Relaxed structures: CdHg4Se3Te2

In CdHg4Se3Te2, a fraction x of the Se atoms was replaced by S. Every composition used one cell of 10 atoms with 3 of these sites, and the atoms and the lattice relaxed.

CdHg4Se3Te2 (Cm), relaxed in SG4 (VASP):
{"group": "Cm", "cell": {"a": 14.751, "b": 4.458, "c": 10.878, "beta": 119.84}, "sites": [["Cd", "2a", 0.003, 0, 0.9852], ["Hg", "2a", 0.0999, 0.5, 0.4072], ["Hg", "2a", 0.1905, 0, 0.7914], ["Hg", "2a", 0.3138, 0.5, 0.2158], ["Hg", "2a", 0.3923, 0, 0.5993], ["Se", "2a", 0.1968, 0, 0.5498], ["Se", "2a", 0.4052, 0, 0.3618], ["Se", "2a", 0.4933, 0.5, 0.7373], ["Te", "2a", 0.1045, 0.5, 0.1527], ["Te", "2a", 0.3008, 0.5, 0.9496]]}

CdHg4Se3Te2 (Cm), relaxed in HSE06 (our DFT code):
{"group": "Cm", "cell": {"a": 14.835, "b": 4.491, "c": 10.949, "beta": 119.74}, "sites": [["Cd", "2a", 0.0029, 0, 0.9859], ["Hg", "2a", 0.1002, 0.5, 0.4079], ["Hg", "2a", 0.1905, 0, 0.7911], ["Hg", "2a", 0.3131, 0.5, 0.2152], ["Hg", "2a", 0.3929, 0, 0.5987], ["Se", "2a", 0.1974, 0, 0.55], ["Se", "2a", 0.4052, 0, 0.3612], ["Se", "2a", 0.4933, 0.5, 0.7377], ["Te", "2a", 0.1046, 0.5, 0.1534], ["Te", "2a", 0.2999, 0.5, 0.9489]]}

CdHg4Se3Te2 (Cm), relaxed in B3LYP (our DFT code):
{"group": "Cm", "cell": {"a": 15.142, "b": 4.586, "c": 11.172, "beta": 119.81}, "sites": [["Cd", "2a", 0.4975, 0.5, 0.0136], ["Hg", "2a", 0.1062, 0.5, 0.401], ["Hg", "2a", 0.1881, 0, 0.7855], ["Hg", "2a", 0.309, 0.5, 0.2088], ["Hg", "2a", 0.3998, 0, 0.5925], ["Se", "2a", 0.006, 0, 0.2602], ["Se", "2a", 0.0949, 0.5, 0.6391], ["Se", "2a", 0.3022, 0.5, 0.4501], ["Te", "2a", 0.1998, 0, 0.0512], ["Te", "2a", 0.3965, 0, 0.8479]]}

CdHg4Se3Te2 (Cm), relaxed in optB88-vdW (SIESTA):
{"group": "Cm", "cell": {"a": 15.057, "b": 4.559, "c": 11.054, "beta": 120.39}, "sites": [["Cd", "2a", 0.0048, 0, 0.9838], ["Hg", "2a", 0.0981, 0.5, 0.4061], ["Hg", "2a", 0.1911, 0, 0.7931], ["Hg", "2a", 0.3156, 0.5, 0.2169], ["Hg", "2a", 0.3899, 0, 0.6011], ["Se", "2a", 0.1948, 0, 0.5487], ["Se", "2a", 0.4048, 0, 0.3636], ["Se", "2a", 0.4928, 0.5, 0.7346], ["Te", "2a", 0.1054, 0.5, 0.1526], ["Te", "2a", 0.3027, 0.5, 0.9496]]}

CdHg4Se2STe2 (Cm), relaxed in PBEsol (our DFT code):
{"group": "Cm", "cell": {"a": 14.615, "b": 4.417, "c": 10.769, "beta": 119.96}, "sites": [["Cd", "2a", 0.0045, 0, 0.9871], ["Hg", "2a", 0.1053, 0.5, 0.4162], ["Hg", "2a", 0.1878, 0, 0.7809], ["Hg", "2a", 0.317, 0.5, 0.2157], ["Hg", "2a", 0.3845, 0, 0.5984], ["S", "2a", 0.1953, 0, 0.5481], ["Se", "2a", 0.408, 0, 0.3661], ["Se", "2a", 0.491, 0.5, 0.7351], ["Te", "2a", 0.1074, 0.5, 0.1578], ["Te", "2a", 0.2992, 0.5, 0.9447]]}

CdHg4Se2STe2 (Cm), relaxed in SG4 (VASP):
{"group": "Cm", "cell": {"a": 14.632, "b": 4.422, "c": 10.784, "beta": 119.94}, "sites": [["Cd", "2a", 0.0046, 0, 0.9869], ["Hg", "2a", 0.105, 0.5, 0.4158], ["Hg", "2a", 0.1882, 0, 0.7813], ["Hg", "2a", 0.3169, 0.5, 0.2156], ["Hg", "2a", 0.3843, 0, 0.5987], ["S", "2a", 0.1952, 0, 0.5479], ["Se", "2a", 0.4078, 0, 0.3661], ["Se", "2a", 0.4912, 0.5, 0.7349], ["Te", "2a", 0.1074, 0.5, 0.1579], ["Te", "2a", 0.2993, 0.5, 0.9449]]}

CdHg4Se2STe2 (Cm), relaxed in HSE06 (our DFT code):
{"group": "Cm", "cell": {"a": 14.717, "b": 4.455, "c": 10.86, "beta": 119.84}, "sites": [["Cd", "2a", 0.0043, 0, 0.9874], ["Hg", "2a", 0.1048, 0.5, 0.4158], ["Hg", "2a", 0.1886, 0, 0.7816], ["Hg", "2a", 0.3161, 0.5, 0.2151], ["Hg", "2a", 0.3855, 0, 0.5984], ["S", "2a", 0.1961, 0, 0.5485], ["Se", "2a", 0.4077, 0, 0.365], ["Se", "2a", 0.4912, 0.5, 0.7355], ["Te", "2a", 0.1072, 0.5, 0.1583], ["Te", "2a", 0.2985, 0.5, 0.9445]]}

CdHg4Se2STe2 (Cm), relaxed in B3LYP (our DFT code):
{"group": "Cm", "cell": {"a": 15.006, "b": 4.552, "c": 11.079, "beta": 119.85}, "sites": [["Cd", "2a", 0.0038, 0, 0.9879], ["Hg", "2a", 0.1043, 0.5, 0.4146], ["Hg", "2a", 0.1893, 0, 0.7819], ["Hg", "2a", 0.3148, 0.5, 0.2144], ["Hg", "2a", 0.3867, 0, 0.599], ["S", "2a", 0.1967, 0, 0.5486], ["Se", "2a", 0.4074, 0, 0.3646], ["Se", "2a", 0.492, 0.5, 0.7378], ["Te", "2a", 0.1061, 0.5, 0.1567], ["Te", "2a", 0.2988, 0.5, 0.9446]]}

CdHg4Se2STe2 (Cm), relaxed in optB88-vdW (SIESTA):
{"group": "Cm", "cell": {"a": 14.93, "b": 4.53, "c": 10.962, "beta": 120.67}, "sites": [["Cd", "2a", 0.0067, 0, 0.9865], ["Hg", "2a", 0.1043, 0.5, 0.4165], ["Hg", "2a", 0.1877, 0, 0.7818], ["Hg", "2a", 0.3192, 0.5, 0.2162], ["Hg", "2a", 0.3821, 0, 0.5995], ["S", "2a", 0.1931, 0, 0.5466], ["Se", "2a", 0.4079, 0, 0.368], ["Se", "2a", 0.4898, 0.5, 0.7322], ["Te", "2a", 0.1086, 0.5, 0.1587], ["Te", "2a", 0.3006, 0.5, 0.944]]}

CdHg4SeS2Te2 (Cm), relaxed in PBEsol (our DFT code):
{"group": "Cm", "cell": {"a": 14.498, "b": 4.378, "c": 10.683, "beta": 120.06}, "sites": [["Cd", "2a", 0.002, 0, 0.9731], ["Hg", "2a", 0.0955, 0.5, 0.4047], ["Hg", "2a", 0.1839, 0, 0.7928], ["Hg", "2a", 0.3208, 0.5, 0.2286], ["Hg", "2a", 0.3955, 0, 0.5981], ["S", "2a", 0.4072, 0, 0.3661], ["S", "2a", 0.4902, 0.5, 0.7307], ["Se", "2a", 0.1978, 0, 0.5521], ["Te", "2a", 0.1051, 0.5, 0.15], ["Te", "2a", 0.302, 0.5, 0.9539]]}

CdHg4SeS2Te2 (Cm), relaxed in HSE06 (our DFT code):
{"group": "Cm", "cell": {"a": 14.604, "b": 4.417, "c": 10.776, "beta": 119.98}, "sites": [["Cd", "2a", 0.4979, 0.5, 0.0261], ["Hg", "2a", 0.1044, 0.5, 0.403], ["Hg", "2a", 0.1807, 0, 0.7731], ["Hg", "2a", 0.3154, 0.5, 0.2068], ["Hg", "2a", 0.4038, 0, 0.5942], ["S", "2a", 0.0094, 0, 0.2686], ["S", "2a", 0.0928, 0.5, 0.6346], ["Se", "2a", 0.3017, 0.5, 0.4478], ["Te", "2a", 0.1989, 0, 0.0467], ["Te", "2a", 0.395, 0, 0.849]]}

CdHg4SeS2Te2 (Cm), relaxed in optB88-vdW (SIESTA):
{"group": "Cm", "cell": {"a": 14.823, "b": 4.483, "c": 10.878, "beta": 120.72}, "sites": [["Cd", "2a", 0.0037, 0, 0.9717], ["Hg", "2a", 0.0932, 0.5, 0.4027], ["Hg", "2a", 0.1842, 0, 0.7942], ["Hg", "2a", 0.3235, 0.5, 0.2303], ["Hg", "2a", 0.3932, 0, 0.5999], ["S", "2a", 0.4067, 0, 0.3678], ["S", "2a", 0.4893, 0.5, 0.728], ["Se", "2a", 0.1958, 0, 0.551], ["Te", "2a", 0.1065, 0.5, 0.1503], ["Te", "2a", 0.3037, 0.5, 0.9541]]}

CdHg4S3Te2 (Cm), relaxed in PBEsol (our DFT code):
{"group": "Cm", "cell": {"a": 14.375, "b": 4.344, "c": 10.588, "beta": 120.11}, "sites": [["Cd", "2a", 0.4965, 0.5, 0.0253], ["Hg", "2a", 0.1125, 0.5, 0.4033], ["Hg", "2a", 0.176, 0, 0.7713], ["Hg", "2a", 0.3186, 0.5, 0.2172], ["Hg", "2a", 0.3986, 0, 0.5859], ["S", "2a", 0.0123, 0, 0.2719], ["S", "2a", 0.0899, 0.5, 0.6299], ["S", "2a", 0.3037, 0.5, 0.4497], ["Te", "2a", 0.1996, 0, 0.0506], ["Te", "2a", 0.3922, 0, 0.845]]}

CdHg4S3Te2 (Cm), relaxed in SG4 (VASP):
{"group": "Cm", "cell": {"a": 14.389, "b": 4.348, "c": 10.603, "beta": 120.09}, "sites": [["Cd", "2a", 0.0038, 0, 0.9744], ["Hg", "2a", 0.1011, 0.5, 0.4138], ["Hg", "2a", 0.1819, 0, 0.7834], ["Hg", "2a", 0.3239, 0.5, 0.2287], ["Hg", "2a", 0.3872, 0, 0.5968], ["S", "2a", 0.1961, 0, 0.5503], ["S", "2a", 0.4098, 0, 0.3701], ["S", "2a", 0.4878, 0.5, 0.7277], ["Te", "2a", 0.1078, 0.5, 0.1551], ["Te", "2a", 0.3006, 0.5, 0.9498]]}

CdHg4S3Te2 (Cm), relaxed in HSE06 (our DFT code):
{"group": "Cm", "cell": {"a": 14.478, "b": 4.384, "c": 10.682, "beta": 120.01}, "sites": [["Cd", "2a", 0.4965, 0.5, 0.0245], ["Hg", "2a", 0.1118, 0.5, 0.4039], ["Hg", "2a", 0.1776, 0, 0.7729], ["Hg", "2a", 0.3175, 0.5, 0.2163], ["Hg", "2a", 0.3986, 0, 0.5858], ["S", "2a", 0.0119, 0, 0.271], ["S", "2a", 0.0902, 0.5, 0.6309], ["S", "2a", 0.3031, 0.5, 0.4494], ["Te", "2a", 0.2004, 0, 0.0511], ["Te", "2a", 0.3924, 0, 0.8442]]}

CdHg4S3Te2 (Cm), relaxed in B3LYP (our DFT code):
{"group": "Cm", "cell": {"a": 14.757, "b": 4.475, "c": 10.889, "beta": 119.94}, "sites": [["Cd", "2a", 0.0033, 0, 0.9765], ["Hg", "2a", 0.1011, 0.5, 0.4135], ["Hg", "2a", 0.1835, 0, 0.7841], ["Hg", "2a", 0.3205, 0.5, 0.2256], ["Hg", "2a", 0.3892, 0, 0.5964], ["S", "2a", 0.1974, 0, 0.5504], ["S", "2a", 0.4096, 0, 0.3687], ["S", "2a", 0.4893, 0.5, 0.7319], ["Te", "2a", 0.1065, 0.5, 0.1545], ["Te", "2a", 0.2998, 0.5, 0.9485]]}

CdHg4S3Te2 (Cm), relaxed in optB88-vdW (SIESTA):
{"group": "Cm", "cell": {"a": 14.702, "b": 4.46, "c": 10.781, "beta": 121.1}, "sites": [["Cd", "2a", 0.4947, 0.5, 0.026], ["Hg", "2a", 0.1145, 0.5, 0.4018], ["Hg", "2a", 0.1727, 0, 0.7697], ["Hg", "2a", 0.3192, 0.5, 0.2171], ["Hg", "2a", 0.4, 0, 0.5865], ["S", "2a", 0.014, 0, 0.2746], ["S", "2a", 0.09, 0.5, 0.6278], ["S", "2a", 0.3058, 0.5, 0.451], ["Te", "2a", 0.1986, 0, 0.0513], ["Te", "2a", 0.3906, 0, 0.8442]]}
